PbSnZr2O6 (P4/mmm)

The starting structure is that of PbTiO3 (Pmmm), with half of the Pb replaced by Sn and Ti replaced by Zr in one ordered arrangement.

We optimised the atoms and lattice with plane-wave PBEsol in our DFT code, keeping the symmetry. We then ran the hybrid HSE03 (our DFT code) and optB88-vdW (VASP) on the result. For comparison we relaxed it with the machine-learned potential MACE-MPA-0.

Computing times, on virtual CPUs of a shared Intel Xeon (Granite Rapids) server
Method | k-points | One run
PBEsol (our DFT code) | 6×6×3 | 27 s on 1 CPU
optB88-vdW (VASP) | 6×6×3 | not given
revTPSS (VASP) | 6×6×3 | not given
HSE03 (our DFT code) | 4×4×2 | 66 s on 4 CPUs
MACE-MPA-0 | n/a | under 1 s on 1 CPU
One run is the wall time to compute the 10-atom cell from scratch, at fixed geometry with those k-points, plus any analysis of its bands, orbitals and charges, which differs between methods.

A machine-learned potential finds that this structure, once disturbed, distorts and gains at least 86 meV per atom. Spin-orbit coupling is left out of the properties listed below, though the crystal holds Pb.

The crystal is tetragonal (P4/mmm). Its primitive cell in extended XYZ format, in Å:
10
Lattice="4.1351 0 0 0 4.1351 0 0 0 8.27" pbc="T T T"
O 2.068 2.068 0
O 2.068 0 2.058
O 0 2.068 2.058
O 2.068 2.068 4.135
O 2.068 0 6.212
O 0 2.068 6.212
Zr 2.068 2.068 2.061
Zr 2.068 2.068 6.209
Sn 0 0 0
Pb 0 0 4.135

Zr has 6 O at 2.06 to 2.07 Å.

At 0 K, PBEsol finds it unstable, with imaginary vibration at the zone centre (down to 168i cm⁻¹).

Band gap (eV): PBEsol gives 1.97, HSE03 gives 2.82, optB88-vdW gives 2.13
Formation energy (eV/atom): PBEsol gives −2.426, MACE-MPA-0 gives −2.477
Volume per atom (Å³): PBEsol gives 14.14, MACE-MPA-0 gives 14.78
Highest TO phonon at Γ (cm⁻¹): PBEsol gives 755, MACE-MPA-0 gives 736

In PBEsol the gap is direct; the valence edge is mainly O p; the conduction edge is mainly Sn p and Pb p.